Relaxed structures: PtPd4

One point defect at a time was put into PtPd4: Pd vacancy (next to 9 Pd and 3 Pt); Pt-on-Pd antisite (next to 9 Pd and 3 Pt); Pd vacancy (next to 12 Pd). The perfect cell has 35 atoms. Its lattice was held, and the atoms relaxed.

PtPd4 (R-3m), relaxed in PBEsol:
{"group": "R-3m", "cell": {"a": 2.743, "c": 33.684}, "sites": [["Pd", "6c", 0, 0, 0.1999], ["Pd", "6c", 0, 0, 0.4005], ["Pt", "3a", 0, 0, 0]]}

A neutral Pd vacancy (next to 9 Pd and 3 Pt) in PtPd4 (R-3m), 35-atom cell, relaxed in PBEsol:
{"group": "R3", "cell": {"a": 7.258, "c": 33.684}, "sites": [["Pd", "3a", 0, 0, 0.1706], ["Pd", "3a", 0, 0, 0.3706], ["Pd", "3a", 0, 0, 0.7718], ["Pd", "9b", 0.0472, 0.2379, 0.4378], ["Pd", "9b", 0.0479, 0.2346, 0.0368], ["Pd", "9b", 0.0481, 0.2383, 0.8384], ["Pd", "9b", 0.0504, 0.2441, 0.6387], ["Pd", "9b", 0.1396, 0.7173, 0.9716], ["Pd", "9b", 0.1426, 0.7138, 0.171], ["Pd", "9b", 0.1432, 0.715, 0.7707], ["Pd", "9b", 0.1446, 0.7161, 0.3713], ["Pt", "3a", 0, 0, 0.5721], ["Pt", "9b", 0.0491, 0.2382, 0.2384], ["Pt", "9b", 0.1469, 0.7146, 0.573]]}

A neutral Pt-on-Pd antisite (next to 9 Pd and 3 Pt) in PtPd4 (R-3m), 35-atom cell, relaxed in PBEsol:
{"group": "R3", "cell": {"a": 7.258, "c": 33.684}, "sites": [["Pd", "3a", 0, 0, 0.1709], ["Pd", "3a", 0, 0, 0.3717], ["Pd", "3a", 0, 0, 0.7713], ["Pd", "9b", 0.0469, 0.238, 0.4379], ["Pd", "9b", 0.0473, 0.2377, 0.0381], ["Pd", "9b", 0.0474, 0.2382, 0.8375], ["Pd", "9b", 0.0483, 0.2379, 0.6386], ["Pd", "9b", 0.1423, 0.7137, 0.171], ["Pd", "9b", 0.1425, 0.714, 0.7714], ["Pd", "9b", 0.1432, 0.7147, 0.3716], ["Pd", "9b", 0.1437, 0.7148, 0.972], ["Pt", "3a", 0, 0, 0.5713], ["Pt", "3a", 0, 0, 0.9719], ["Pt", "9b", 0.0481, 0.2381, 0.238], ["Pt", "9b", 0.1427, 0.7141, 0.5714]]}

A neutral Pd vacancy (next to 12 Pd) in PtPd4 (R-3m), 35-atom cell, relaxed in PBEsol:
{"group": "R3", "cell": {"a": 7.258, "c": 33.684}, "sites": [["Pd", "3a", 0, 0, 0.1991], ["Pd", "3a", 0, 0, 0.4012], ["Pd", "3a", 0, 0, 0.6], ["Pd", "9b", 0.0468, 0.2379, 0.2661], ["Pd", "9b", 0.048, 0.2346, 0.8651], ["Pd", "9b", 0.0495, 0.2383, 0.0674], ["Pd", "9b", 0.0498, 0.2435, 0.467], ["Pd", "9b", 0.1397, 0.7166, 0.7999], ["Pd", "9b", 0.1432, 0.715, 0.5989], ["Pd", "9b", 0.1445, 0.7161, 0.1997], ["Pd", "9b", 0.1468, 0.7146, 0.4019], ["Pt", "3a", 0, 0, 0.9996], ["Pt", "9b", 0.0481, 0.2383, 0.6674], ["Pt", "9b", 0.1426, 0.7138, 0.0001]]}
